Relaxed structures: GdV4Mn3O12

In GdV4Mn3O12, one Mn atom in 6 was replaced by Co or Ni. All runs used one cell of 40 atoms, in which the atoms and the lattice relaxed.

GdV4Mn3O12 (Im-3), spin-polarized, relaxed in HSE06:
{"group": "Im-3", "cell": {"a": 7.421}, "sites": [["Gd", "2a", 0, 0, 0], ["Mn", "6b", 0, 0, 0.5], ["O", "24g", 0, 0.1723, 0.3068], ["V", "8c", 0.25, 0.25, 0.25]]}

GdV4Mn3O12 (Im-3), spin-polarized, relaxed in HISS:
{"group": "Im-3", "cell": {"a": 7.41}, "sites": [["Gd", "2a", 0, 0, 0], ["Mn", "6b", 0, 0, 0.5], ["O", "24g", 0, 0.1712, 0.3077], ["V", "8c", 0.25, 0.25, 0.25]]}

Co substituting for Mn in GdV4Mn3O12 (Im-3), 1 in 6, spin-polarized, relaxed in r2SCAN:
{"group": "Pmmm", "cell": {"a": 7.374, "b": 7.42, "c": 7.424}, "sites": [["Co", "1c", 0, 0, 0.5], ["Gd", "1a", 0, 0, 0], ["Gd", "1h", 0.5, 0.5, 0.5], ["Mn", "1b", 0.5, 0, 0], ["Mn", "1d", 0.5, 0, 0.5], ["Mn", "1e", 0, 0.5, 0], ["Mn", "1f", 0.5, 0.5, 0], ["Mn", "1g", 0, 0.5, 0.5], ["O", "4u", 0, 0.1775, 0.2982], ["O", "4v", 0.5, 0.3221, 0.1997], ["O", "4w", 0.3035, 0, 0.1762], ["O", "4x", 0.1967, 0.5, 0.3237], ["O", "4y", 0.1785, 0.3047, 0], ["O", "4z", 0.3228, 0.1966, 0.5], ["V", "8A", 0.2488, 0.2491, 0.2507]]}

Ni substituting for Mn in GdV4Mn3O12 (Im-3), 1 in 6, spin-polarized, relaxed in PBEsol:
{"group": "Pmmm", "cell": {"a": 7.295, "b": 7.338, "c": 7.368}, "sites": [["Gd", "1a", 0, 0, 0], ["Gd", "1h", 0.5, 0.5, 0.5], ["Mn", "1c", 0, 0, 0.5], ["Mn", "1d", 0.5, 0, 0.5], ["Mn", "1e", 0, 0.5, 0], ["Mn", "1f", 0.5, 0.5, 0], ["Mn", "1g", 0, 0.5, 0.5], ["Ni", "1b", 0.5, 0, 0], ["O", "4u", 0, 0.3007, 0.177], ["O", "4v", 0.5, 0.2027, 0.3273], ["O", "4w", 0.1793, 0, 0.3033], ["O", "4x", 0.3205, 0.5, 0.1961], ["O", "4y", 0.3078, 0.1774, 0], ["O", "4z", 0.1957, 0.3213, 0.5], ["V", "8A", 0.2531, 0.2479, 0.2467]]}

Ni substituting for Mn in GdV4Mn3O12 (Im-3), 1 in 6, spin-polarized, relaxed in r2SCAN:
{"group": "Pmmm", "cell": {"a": 7.292, "b": 7.43, "c": 7.442}, "sites": [["Gd", "1a", 0, 0, 0], ["Gd", "1h", 0.5, 0.5, 0.5], ["Mn", "1c", 0, 0, 0.5], ["Mn", "1d", 0.5, 0, 0.5], ["Mn", "1e", 0, 0.5, 0], ["Mn", "1f", 0.5, 0.5, 0], ["Mn", "1g", 0, 0.5, 0.5], ["Ni", "1b", 0.5, 0, 0], ["O", "4u", 0, 0.296, 0.1767], ["O", "4v", 0.5, 0.2082, 0.3269], ["O", "4w", 0.1806, 0, 0.3057], ["O", "4x", 0.3193, 0.5, 0.1925], ["O", "4y", 0.3086, 0.1745, 0], ["O", "4z", 0.1949, 0.3232, 0.5], ["V", "8A", 0.2528, 0.248, 0.2472]]}

Ni substituting for Mn in GdV4Mn3O12 (Im-3), 1 in 6, spin-polarized, relaxed in HISS:
{"group": "Pmmm", "cell": {"a": 7.318, "b": 7.4, "c": 7.415}, "sites": [["Gd", "1a", 0, 0, 0], ["Gd", "1h", 0.5, 0.5, 0.5], ["Mn", "1c", 0, 0, 0.5], ["Mn", "1d", 0.5, 0, 0.5], ["Mn", "1e", 0, 0.5, 0], ["Mn", "1f", 0.5, 0.5, 0], ["Mn", "1g", 0, 0.5, 0.5], ["Ni", "1b", 0.5, 0, 0], ["O", "4u", 0, 0.1712, 0.3063], ["O", "4v", 0.5, 0.3327, 0.199], ["O", "4w", 0.3074, 0, 0.1713], ["O", "4x", 0.1918, 0.5, 0.327], ["O", "4y", 0.174, 0.3089, 0], ["O", "4z", 0.3266, 0.1913, 0.5], ["V", "8A", 0.2524, 0.2476, 0.2482]]}
